Computed properties of CoBi2FeO6 (C2/m)

CoBi2FeO6 was derived from TiBi2FeO6 (C2/m; itself made from BiFeO3 by substitution) by replacing Ti by Co.

How was it computed?
PBEsol: plane-wave DFT (VASP), gave the structure
PET-OMat-S: machine-learned potential, relaxed for itself

Computing times, on virtual CPUs of a shared server
Method | k-points | One run
PBEsol (VASP) | 9×9×5 | 3.4 min on 8 CPUs
PET-OMat-S | n/a | under 1 s on 1 CPU
One run is the wall time to compute the 10-atom cell from scratch, at fixed geometry with those k-points, plus any analysis of its bands, orbitals and charges, which differs between methods.

A machine-learned potential finds that this structure, once disturbed, distorts and gains at least 100 meV per atom. The density of states is a broadened average over interpolated bands, and can be 20% or more from the value at the Fermi level itself. In a related crystal, the spin moment per atom still moved on a denser k-mesh. PBEsol often misses the gap of magnetic compounds like this one. The spins were started parallel, and another order may lie lower.

Where are the atoms?
The crystal is monoclinic (C2/m). Its primitive cell in POSCAR format:
CoBi2FeO6
1.0
2.7734 -2.6592 0.0166
2.7734 2.6592 0.0166
-0.0304 0 7.5583
O Co Fe Bi
6 1 1 2
Direct
0.5 0 0.5
0 0.5 0.5
0.525 0.525 0.7473
0.5 0 0
0 0.5 0
0.475 0.475 0.2527
0.5 0.5 0.5
0.5 0.5 0
0.9312 0.9312 0.7408
0.0688 0.0688 0.2592

What does the calculation predict?
Property | Method and value
Formation energy (eV/atom) | PBEsol gives −1.143
Spin moment per atom (μB) | PBEsol gives 0.42
Volume per atom (Å³) | PBEsol gives 11.15, PET-OMat-S gives 12.14
Bulk modulus (GPa) | PET-OMat-S gives 118
Density of states at E_F (states/eV per atom) | PBEsol gives 0.59

It has no band gap in PBEsol, and the states at the Fermi level are mainly Fe d and Co d.

What is known of its stability?
At 0 K, PET-OMat-S finds it unstable, with imaginary vibration at the zone centre (down to 195i cm⁻¹).